Relaxed structures: CuCrO2

In CuCrO2, every Cr atom was replaced by Al, Sc, Rh or Au. Each began in the structure of CuCrO2, and the atoms and the lattice relaxed within its symmetry.

CuRhO2 (R-3m), relaxed in PBE (VASP):
{"group": "R-3m", "cell": {"a": 3.122, "c": 17.154}, "sites": [["Cu", "3a", 0, 0, 0], ["O", "6c", 0, 0, 0.108], ["Rh", "3b", 0, 0, 0.5]]}

CuAlO2 (R-3m), held on the lattice of CuCrO2, relaxed in PBE (VASP):
{"group": "R-3m", "cell": {"a": 3.014, "c": 17.155}, "sites": [["Al", "3b", 0, 0, 0.5], ["Cu", "3a", 0, 0, 0], ["O", "6c", 0, 0, 0.1111]]}
